MoTi2C2Si (P-6m2)

This crystal was derived from TaTi2C2Si (P-6m2; itself made from Ti3C2Si by substitution) by replacing Ta by Mo.

r2SCAN: meta-GGA DFT (VASP), gave the structure
LDA: plane-wave DFT (GPAW), relaxed for itself
PET-OMat-S: machine-learned potential, relaxed for itself
AM05: plane-wave DFT (VASP), relaxed for itself

Computing times, on virtual CPUs of a shared server
Method | k-points | One run
r2SCAN (VASP) | 12×12×2 | not given
r2SCAN (GPAW) | 12×12×2 | 2.6 min on 8 CPUs
LDA (GPAW) | 12×12×2 | 1.8 min on 6 CPUs
AM05 (VASP) | 12×12×2 | not given
LAK (VASP) | 12×12×2 | not given
PET-OMat-S | n/a | under 1 s on 1 CPU
One run is the wall time to compute the 12-atom cell from scratch, at fixed geometry with those k-points, plus any analysis of its bands, orbitals and charges, which differs between methods.

The density of states is a broadened average over interpolated bands, and can be 20% or more from the value at the Fermi level itself. The formation energy's elemental references include diamond-cubic C. A review of the runs doubts the density of states, as the average over energy may be far from the value at the Fermi level itself, and can even change the other way.

The crystal is hexagonal (P-6m2). Its primitive cell in POSCAR format:
MoTi2C2Si
1.0
1.5386 2.6649 0
1.5386 -2.6649 0
0 0 -17.4399
C Si Ti Mo
4 2 4 2
Direct
0.3333 0.6667 0.179
0.6667 0.3333 0.6752
0.3333 0.6667 0.821
0.6667 0.3333 0.3248
0 0 0.5
0 0 0
0.6667 0.3333 0.1152
0.6667 0.3333 0.8848
0 0 0.2539
0 0 0.7461
0.3333 0.6667 0.6087
0.3333 0.6667 0.3913

Method | Formation energy (eV/atom) | Volume per atom (Å³) | Bulk modulus (GPa) | Density of states within 0.4 eV of E_F (states/eV per atom)
r2SCAN | −0.732 | 11.92 | n/a | 0.41
LDA | −0.725 | 11.42 | n/a | 0.42
PET-OMat-S | −0.674 | 11.97 | 206 | n/a
AM05 | −0.706 | 11.60 | n/a | 0.43

It has no band gap in r2SCAN, and the states at the Fermi level are mainly Mo d and Ti d.

At 0 K, PET-OMat-S finds no imaginary vibration in a supercell of 48 atoms.